Relaxed structures: ZrCu2Zn

In ZrCu2Zn, every Zr atom was replaced by Ti or Hf. Each began in the structure of ZrCu2Zn, and the atoms and the lattice relaxed within its symmetry.

ZrCu2Zn (Fm-3m), relaxed in PBEsol (VASP):
{"group": "Fm-3m", "cell": {"a": 6.128}, "sites": [["Cu", "8c", 0.25, 0.25, 0.25], ["Zn", "4b", 0, 0, 0.5], ["Zr", "4a", 0, 0, 0]]}

ZrCu2Zn (Fm-3m), relaxed in LDA (GPAW):
{"group": "Fm-3m", "cell": {"a": 6.05}, "sites": [["Cu", "8c", 0.25, 0.25, 0.25], ["Zn", "4b", 0, 0, 0.5], ["Zr", "4a", 0, 0, 0]]}

ZrCu2Zn (Fm-3m), relaxed in WC (SIESTA):
{"group": "Fm-3m", "cell": {"a": 6.103}, "sites": [["Cu", "8c", 0.25, 0.25, 0.25], ["Zn", "4b", 0, 0, 0.5], ["Zr", "4a", 0, 0, 0]]}

TiCu2Zn (Fm-3m), relaxed in PBEsol (VASP):
{"group": "Fm-3m", "cell": {"a": 5.911}, "sites": [["Cu", "8c", 0.25, 0.25, 0.25], ["Ti", "4a", 0, 0, 0], ["Zn", "4b", 0, 0, 0.5]]}

TiCu2Zn (Fm-3m), relaxed in LDA (GPAW):
{"group": "Fm-3m", "cell": {"a": 5.832}, "sites": [["Cu", "8c", 0.25, 0.25, 0.25], ["Ti", "4a", 0, 0, 0], ["Zn", "4b", 0, 0, 0.5]]}

HfCu2Zn (Fm-3m), relaxed in PBEsol (VASP):
{"group": "Fm-3m", "cell": {"a": 6.086}, "sites": [["Cu", "8c", 0.25, 0.25, 0.25], ["Hf", "4a", 0, 0, 0], ["Zn", "4b", 0, 0, 0.5]]}

HfCu2Zn (Fm-3m), relaxed in LDA (GPAW):
{"group": "Fm-3m", "cell": {"a": 6.018}, "sites": [["Cu", "8c", 0.25, 0.25, 0.25], ["Hf", "4a", 0, 0, 0], ["Zn", "4b", 0, 0, 0.5]]}

HfCu2Zn (Fm-3m), relaxed in WC (SIESTA):
{"group": "Fm-3m", "cell": {"a": 6.068}, "sites": [["Cu", "8c", 0.25, 0.25, 0.25], ["Hf", "4a", 0, 0, 0], ["Zn", "4b", 0, 0, 0.5]]}

TiCu2Zn (Fm-3m), held on the lattice of ZrCu2Zn, relaxed in PBEsol (VASP):
{"group": "Fm-3m", "cell": {"a": 6.128}, "sites": [["Cu", "8c", 0.25, 0.25, 0.25], ["Ti", "4a", 0, 0, 0], ["Zn", "4b", 0, 0, 0.5]]}

TiCu2Zn (Fm-3m), held on the lattice of ZrCu2Zn, relaxed in LDA (GPAW):
{"group": "Fm-3m", "cell": {"a": 6.05}, "sites": [["Cu", "8c", 0.25, 0.25, 0.25], ["Ti", "4a", 0, 0, 0], ["Zn", "4b", 0, 0, 0.5]]}
